Relaxed structures: Sc3HfZr2P6

In Sc3HfZr2P6, every Zr atom was replaced by Ti, Nb or Ta. Each began in the structure of Sc3HfZr2P6, and the atoms and the lattice relaxed within its symmetry.

Sc3HfZr2P6 (C2/m), relaxed in N12 (VASP):
{"group": "C2/m", "cell": {"a": 6.305, "b": 10.913, "c": 6.343, "beta": 109.37}, "sites": [["Hf", "2d", 0, 0.5, 0.5], ["P", "4i", 0.2461, 0.5, 0.2467], ["P", "8j", 0.2495, 0.3345, 0.7524], ["Sc", "2a", 0, 0, 0], ["Sc", "4g", 0, 0.3324, 0], ["Zr", "4h", 0, 0.1662, 0.5]]}

Sc3HfZr2P6 (C2/m), relaxed in r2SCAN+rVV10+SOC (our DFT code):
{"group": "C2/m", "cell": {"a": 6.449, "b": 11.163, "c": 6.478, "beta": 109.41}, "sites": [["Hf", "2d", 0, 0.5, 0.5], ["P", "4i", 0.2469, 0.5, 0.2495], ["P", "8j", 0.2485, 0.3347, 0.7499], ["Sc", "2a", 0, 0, 0], ["Sc", "4g", 0, 0.3325, 0], ["Zr", "4h", 0, 0.1662, 0.5]]}

Sc3HfZr2P6 (C2/m), relaxed in HSEsol (our DFT code):
{"group": "C2/m", "cell": {"a": 6.391, "b": 11.063, "c": 6.429, "beta": 109.39}, "sites": [["Hf", "2d", 0, 0.5, 0.5], ["P", "4i", 0.2474, 0.5, 0.2486], ["P", "8j", 0.2492, 0.3343, 0.7507], ["Sc", "2a", 0, 0, 0], ["Sc", "4g", 0, 0.3327, 0], ["Zr", "4h", 0, 0.1662, 0.5]]}

Sc3HfTi2P6 (C2/m), relaxed in PBEsol (our DFT code):
{"group": "C2/m", "cell": {"a": 6.258, "b": 10.836, "c": 6.315, "beta": 109.34}, "sites": [["Hf", "2d", 0, 0.5, 0.5], ["P", "4i", 0.2387, 0, 0.7388], ["P", "8j", 0.2491, 0.1704, 0.2586], ["Sc", "2a", 0, 0, 0], ["Sc", "4g", 0, 0.3362, 0], ["Ti", "4h", 0, 0.1668, 0.5]]}

Sc3HfTi2P6 (C2/m), relaxed in HSE06 (our DFT code):
{"group": "C2/m", "cell": {"a": 6.302, "b": 10.908, "c": 6.365, "beta": 109.34}, "sites": [["Hf", "2d", 0, 0.5, 0.5], ["P", "4i", 0.2381, 0, 0.7383], ["P", "8j", 0.2492, 0.1707, 0.2596], ["Sc", "2a", 0, 0, 0], ["Sc", "4g", 0, 0.3362, 0], ["Ti", "4h", 0, 0.1665, 0.5]]}

Sc3HfNb2P6 (C2/m), relaxed in PBEsol (our DFT code):
{"group": "C2/m", "cell": {"a": 6.232, "b": 10.902, "c": 6.37, "beta": 109.3}, "sites": [["Hf", "2d", 0, 0.5, 0.5], ["Nb", "4h", 0, 0.176, 0.5], ["P", "4i", 0.2398, 0, 0.738], ["P", "8j", 0.2473, 0.1672, 0.2516], ["Sc", "2a", 0, 0, 0], ["Sc", "4g", 0, 0.3356, 0]]}

Sc3HfNb2P6 (C2/m), relaxed in HSE06 (our DFT code):
{"group": "C2/m", "cell": {"a": 6.259, "b": 10.99, "c": 6.419, "beta": 109.25}, "sites": [["Hf", "2d", 0, 0.5, 0.5], ["Nb", "4h", 0, 0.1809, 0.5], ["P", "4i", 0.2374, 0, 0.735], ["P", "8j", 0.2464, 0.1671, 0.2516], ["Sc", "2a", 0, 0, 0], ["Sc", "4g", 0, 0.336, 0]]}

Sc3HfTa2P6 (C2/m), relaxed in PBEsol (our DFT code):
{"group": "C2/m", "cell": {"a": 6.237, "b": 10.889, "c": 6.349, "beta": 109.34}, "sites": [["Hf", "2d", 0, 0.5, 0.5], ["P", "4i", 0.2379, 0, 0.7367], ["P", "8j", 0.2472, 0.1679, 0.2527], ["Sc", "2a", 0, 0, 0], ["Sc", "4g", 0, 0.3361, 0], ["Ta", "4h", 0, 0.1747, 0.5]]}

Sc3HfTa2P6 (C2/m), relaxed in N12 (VASP):
{"group": "C2/m", "cell": {"a": 6.147, "b": 10.731, "c": 6.274, "beta": 109.31}, "sites": [["Hf", "2d", 0, 0.5, 0.5], ["P", "4i", 0.2391, 0, 0.739], ["P", "8j", 0.2467, 0.1678, 0.2507], ["Sc", "2a", 0, 0, 0], ["Sc", "4g", 0, 0.3363, 0], ["Ta", "4h", 0, 0.1733, 0.5]]}

Sc3HfTa2P6 (C2/m), relaxed in r2SCAN+rVV10+SOC (our DFT code):
{"group": "C2/m", "cell": {"a": 6.282, "b": 10.97, "c": 6.395, "beta": 109.31}, "sites": [["Hf", "2d", 0, 0.5, 0.5], ["P", "4i", 0.2376, 0, 0.7352], ["P", "8j", 0.2477, 0.1678, 0.2541], ["Sc", "2a", 0, 0, 0], ["Sc", "4g", 0, 0.3358, 0], ["Ta", "4h", 0, 0.1763, 0.5]]}

Sc3HfTa2P6 (C2/m), relaxed in HSEsol (our DFT code):
{"group": "C2/m", "cell": {"a": 6.219, "b": 10.896, "c": 6.355, "beta": 109.29}, "sites": [["Hf", "2d", 0, 0.5, 0.5], ["P", "4i", 0.2356, 0, 0.7339], ["P", "8j", 0.2461, 0.1676, 0.2518], ["Sc", "2a", 0, 0, 0], ["Sc", "4g", 0, 0.3363, 0], ["Ta", "4h", 0, 0.179, 0.5]]}

Sc3HfTa2P6 (C2/m), relaxed in HSE06 (our DFT code):
{"group": "C2/m", "cell": {"a": 6.263, "b": 10.976, "c": 6.401, "beta": 109.26}, "sites": [["Hf", "2d", 0, 0.5, 0.5], ["P", "4i", 0.2352, 0, 0.7332], ["P", "8j", 0.2461, 0.1677, 0.2522], ["Sc", "2a", 0, 0, 0], ["Sc", "4g", 0, 0.3362, 0], ["Ta", "4h", 0, 0.1797, 0.5]]}

Sc3HfTa2P6 (C2/m), held on the lattice of Sc3HfZr2P6, relaxed in r2SCAN (our DFT code):
{"group": "C2/m", "cell": {"a": 6.466, "b": 11.192, "c": 6.495, "beta": 109.41}, "sites": [["Hf", "2d", 0, 0.5, 0.5], ["P", "4i", 0.2363, 0, 0.7323], ["P", "8j", 0.2481, 0.168, 0.2564], ["Sc", "2a", 0, 0, 0], ["Sc", "4g", 0, 0.3352, 0], ["Ta", "4h", 0, 0.1784, 0.5]]}

Sc3HfTa2P6 (C2/m), held on the lattice of Sc3HfZr2P6, relaxed in PBEsol (our DFT code):
{"group": "C2/m", "cell": {"a": 6.391, "b": 11.062, "c": 6.423, "beta": 109.4}, "sites": [["Hf", "2d", 0, 0.5, 0.5], ["P", "4i", 0.2361, 0, 0.7335], ["P", "8j", 0.2473, 0.1679, 0.2545], ["Sc", "2a", 0, 0, 0], ["Sc", "4g", 0, 0.3358, 0], ["Ta", "4h", 0, 0.1767, 0.5]]}

Sc3HfTa2P6 (C2/m), held on the lattice of Sc3HfZr2P6, relaxed in HSE06 (our DFT code):
{"group": "C2/m", "cell": {"a": 6.438, "b": 11.143, "c": 6.478, "beta": 109.38}, "sites": [["Hf", "2d", 0, 0.5, 0.5], ["P", "4i", 0.2344, 0, 0.731], ["P", "8j", 0.2465, 0.1678, 0.2542], ["Sc", "2a", 0, 0, 0], ["Sc", "4g", 0, 0.3358, 0], ["Ta", "4h", 0, 0.1814, 0.5]]}
